Relaxed structures: Ru3Ga

Films of Ru3Ga with (100) faces were cut to different thicknesses. Each has the bulk's composition, and bare surfaces. The in-plane lattice was held at the bulk's, and all atoms relaxed.

Ru3Ga (I4/mmm), relaxed in r2SCAN (VASP):
{"group": "I4/mmm", "cell": {"a": 3.716, "c": 7.936}, "sites": [["Ga", "2a", 0, 0, 0], ["Ru", "2b", 0, 0, 0.5], ["Ru", "4d", 0, 0.5, 0.25]]}

The (100) surface of Ru3Ga (I4/mmm), 3.7 Å film, relaxed in r2SCAN (VASP):
8
Lattice="3.7163 0 0 0 7.9353 0 0 0 14.853" pbc="T T F"
Ga 1.858 3.968 5.908
Ru 0 1.609 6.687
Ru 0 6.326 6.687
Ru 1.858 0 7.281
Ru 0 3.968 7.572
Ru 1.858 2.359 8.166
Ru 1.858 5.577 8.166
Ga 0 0 8.945

The (100) surface of Ru3Ga (I4/mmm), 3.7 Å film, relaxed in PBEsol (Quantum ESPRESSO):
8
Lattice="3.7028 0 0 0 7.8591 0 0 0 14.853" pbc="T T F"
Ga 1.851 3.93 5.915
Ru 0 1.594 6.684
Ru 0 6.265 6.684
Ru 1.851 0 7.264
Ru 0 3.93 7.589
Ru 1.851 2.335 8.169
Ru 1.851 5.524 8.169
Ga 0 0 8.938

The (100) surface of Ru3Ga (I4/mmm), 5.6 Å film, relaxed in r2SCAN (VASP):
12
Lattice="3.7163 0 0 0 7.9353 0 0 0 16.7061" pbc="T T F"
Ru 0 1.928 6.541
Ga 1.858 3.968 6.463
Ru 0 6.007 6.541
Ru 1.858 0 6.652
Ga 0 0 8.353
Ru 1.858 2.018 8.353
Ru 0 3.968 8.353
Ru 1.858 5.917 8.353
Ru 1.858 0 10.054
Ru 0 1.928 10.165
Ga 1.858 3.968 10.243
Ru 0 6.007 10.165

The (100) surface of Ru3Ga (I4/mmm), 5.6 Å film, relaxed in PBEsol (Quantum ESPRESSO):
12
Lattice="3.7028 0 0 0 7.8591 0 0 0 16.7061" pbc="T T F"
Ga 1.851 3.93 6.459
Ru 1.851 0 6.644
Ru 0 1.911 6.551
Ru 0 5.948 6.551
Ga 0 0 8.353
Ru 1.851 1.995 8.353
Ru 0 3.93 8.353
Ru 1.851 5.864 8.353
Ru 1.851 0 10.062
Ru 0 1.911 10.155
Ga 1.851 3.93 10.247
Ru 0 5.948 10.155

The (100) surface of Ru3Ga (I4/mmm), 7.4 Å film, relaxed in r2SCAN (VASP):
16
Lattice="3.7163 0 0 0 7.9353 0 0 0 18.5591" pbc="T T F"
Ga 1.858 3.968 6.371
Ru 0 1.883 6.565
Ru 0 6.052 6.565
Ru 1.858 0 6.686
Ru 1.858 2.004 8.246
Ru 0 3.968 8.24
Ru 1.858 5.932 8.246
Ga 0 0 8.489
Ga 1.858 3.968 10.07
Ru 1.858 0 10.319
Ru 0 1.964 10.313
Ru 0 5.971 10.313
Ru 0 3.968 11.873
Ru 1.858 2.084 11.994
Ru 1.858 5.851 11.994
Ga 0 0 12.188

The (100) surface of Ru3Ga (I4/mmm), 7.4 Å film, relaxed in PBEsol (Quantum ESPRESSO):
16
Lattice="3.7028 0 0 0 7.8591 0 0 0 18.5591" pbc="T T F"
Ga 1.851 3.93 6.379
Ru 0 1.865 6.576
Ru 0 5.994 6.576
Ru 1.851 0 6.679
Ru 0 3.93 8.244
Ru 1.851 1.98 8.264
Ru 1.851 5.879 8.264
Ga 0 0 8.484
Ga 1.851 3.93 10.075
Ru 1.851 0 10.315
Ru 0 1.95 10.295
Ru 0 5.91 10.295
Ru 0 3.93 11.88
Ru 1.851 2.065 11.983
Ru 1.851 5.795 11.983
Ga 0 0 12.18
